Relaxed structures: RhPt4Pd7

The amount of Zn in RhPt4Pd7 was varied, by putting it in place of one Pd atom (site 4 of 4) in cells of 48 and 12 atoms. In each cell the atoms and the lattice relaxed.

Zn substituting for Pd (site 4 of 4) in RhPt4Pd7 (P-3m1), 3.57% Zn, relaxed in r2SCAN:
{"group": "P3m1", "cell": {"a": 5.511, "c": 27.146}, "sites": [["Pd", "1a", 0, 0, 0.0809], ["Pd", "1b", "1/3", "2/3", 0.2491], ["Pd", "1b", "1/3", "2/3", 0.4999], ["Pd", "1b", "1/3", "2/3", 0.7511], ["Pd", "1c", "2/3", "1/3", 0.6678], ["Pd", "1c", "2/3", "1/3", 0.9197], ["Pd", "3d", 0, 0.5, 0.0806], ["Pd", "3d", 0.1666, 0.3332, 0.6679], ["Pd", "3d", 0.1667, 0.3334, 0.9198], ["Pd", "3d", 0.3318, 0.1659, 0.2502], ["Pd", "3d", 0.3328, 0.1664, 0.4993], ["Pd", "3d", 0.3334, 0.1667, 0.751], ["Pd", "3d", 0.5, 0.0001, 0.332], ["Pt", "1a", 0, 0, 0.5834], ["Pt", "1a", 0, 0, 0.8355], ["Pt", "1c", "2/3", "1/3", 0.1649], ["Pt", "1c", "2/3", "1/3", 0.4158], ["Pt", "3d", 0.166, 0.332, 0.4148], ["Pt", "3d", 0.1665, 0.333, 0.1652], ["Pt", "3d", 0.5, 0, 0.8355], ["Pt", "3d", 0.5001, 0.0003, 0.5836], ["Rh", "1b", "1/3", "2/3", 0.0003], ["Rh", "3d", 0.333, 0.1665, 0.0002], ["Zn", "1a", 0, 0, 0.3313]]}

Zn substituting for Pd (site 4 of 4) in RhPt4Pd7 (P-3m1), 3.57% Zn, relaxed in PBEsol:
{"group": "P3m1", "cell": {"a": 5.477, "c": 26.912}, "sites": [["Pd", "1a", 0, 0, 0.081], ["Pd", "1b", "1/3", "2/3", 0.2492], ["Pd", "1b", "1/3", "2/3", 0.5], ["Pd", "1b", "1/3", "2/3", 0.751], ["Pd", "1c", "2/3", "1/3", 0.6678], ["Pd", "1c", "2/3", "1/3", 0.9195], ["Pd", "3d", 0, 0.5, 0.0807], ["Pd", "3d", 0.1666, 0.3332, 0.6679], ["Pd", "3d", 0.1667, 0.3333, 0.9196], ["Pd", "3d", 0.3321, 0.1661, 0.2501], ["Pd", "3d", 0.3329, 0.1664, 0.4994], ["Pd", "3d", 0.3334, 0.1667, 0.7509], ["Pd", "3d", 0.5001, 0.0001, 0.3321], ["Pt", "1a", 0, 0, 0.5835], ["Pt", "1a", 0, 0, 0.8353], ["Pt", "1c", "2/3", "1/3", 0.1649], ["Pt", "1c", "2/3", "1/3", 0.4159], ["Pt", "3d", 0.1661, 0.3321, 0.415], ["Pt", "3d", 0.1665, 0.333, 0.1653], ["Pt", "3d", 0.5, 0, 0.8353], ["Pt", "3d", 0.5001, 0.0002, 0.5837], ["Rh", "1b", "1/3", "2/3", 0.0002], ["Rh", "3d", 0.3331, 0.1665, 0.0001], ["Zn", "1a", 0, 0, 0.3312]]}

Zn substituting for Pd (site 4 of 4) in RhPt4Pd7 (P-3m1), 3.57% Zn, relaxed in HSE06:
{"group": "P3m1", "cell": {"a": 5.504, "c": 27.038}, "sites": [["Pd", "1a", 0, 0, 0.08], ["Pd", "1b", "1/3", "2/3", 0.2483], ["Pd", "1b", "1/3", "2/3", 0.5003], ["Pd", "1b", "1/3", "2/3", 0.7519], ["Pd", "1c", "2/3", "1/3", 0.6678], ["Pd", "1c", "2/3", "1/3", 0.9204], ["Pd", "3d", 0.1666, 0.3332, 0.668], ["Pd", "3d", 0.1667, 0.3334, 0.9208], ["Pd", "3d", 0.3323, 0.1661, 0.2496], ["Pd", "3d", 0.3327, 0.1664, 0.4994], ["Pd", "3d", 0.3335, 0.1667, 0.7516], ["Pd", "3d", 0.5, 0, 0.0796], ["Pd", "3d", 0.5001, 0.0001, 0.3319], ["Pt", "1a", 0, 0, 0.5834], ["Pt", "1a", 0, 0, 0.8363], ["Pt", "1c", "2/3", "1/3", 0.164], ["Pt", "1c", "2/3", "1/3", 0.416], ["Pt", "3d", 0.1663, 0.3326, 0.4149], ["Pt", "3d", 0.1664, 0.3329, 0.1644], ["Pt", "3d", 0.5, 0, 0.8363], ["Pt", "3d", 0.5001, 0.0003, 0.5838], ["Rh", "1b", "1/3", "2/3", 0.0004], ["Rh", "3d", 0.3331, 0.1666, 0.0001], ["Zn", "1a", 0, 0, 0.3308]]}

Zn substituting for Pd (site 4 of 4) in RhPt4Pd7 (P-3m1), 14.3% Zn, relaxed in r2SCAN:
12
Lattice="2.7616 0 0 -1.3808 2.3916 0 0 0 26.8672" pbc="T T T"
Rh 0 0 0.046
Pd 0 1.594 2.223
Pt 1.381 0.797 4.529
Pd 0 0 6.874
Zn 0 1.594 8.903
Pt 1.381 0.797 10.987
Pd 0 0 13.322
Pt 0 1.594 15.618
Pd 1.381 0.797 17.91
Pd 0 0 20.163
Pt 0 1.594 22.454
Pd 1.381 0.797 24.74

Zn substituting for Pd (site 4 of 4) in RhPt4Pd7 (P-3m1), 14.3% Zn, relaxed in PBEsol:
12
Lattice="2.7443 0 0 -1.3721 2.3766 0 0 0 26.6452" pbc="T T T"
Rh 0 0 0.041
Pd 0 1.584 2.205
Pt 1.372 0.792 4.485
Pd 0 0 6.797
Zn 0 1.584 8.83
Pt 1.372 0.792 10.92
Pd 0 0 13.227
Pt 0 1.584 15.498
Pd 1.372 0.792 17.764
Pd 0 0 19.994
Pt 0 1.584 22.262
Pd 1.372 0.792 24.525

Zn substituting for Pd (site 4 of 4) in RhPt4Pd7 (P-3m1), 14.3% Zn, relaxed in HSE06:
12
Lattice="2.7598 0 0 -1.3799 2.3901 0 0 0 26.7548" pbc="T T T"
Rh 0 0 0.041
Pd 0 1.593 2.181
Pt 1.38 0.797 4.488
Pd 0 0 6.826
Zn 0 1.593 8.855
Pt 1.38 0.797 10.948
Pd 0 0 13.275
Pt 0 1.593 15.562
Pd 1.38 0.797 17.84
Pd 0 0 20.097
Pt 0 1.593 22.379
Pd 1.38 0.797 24.66
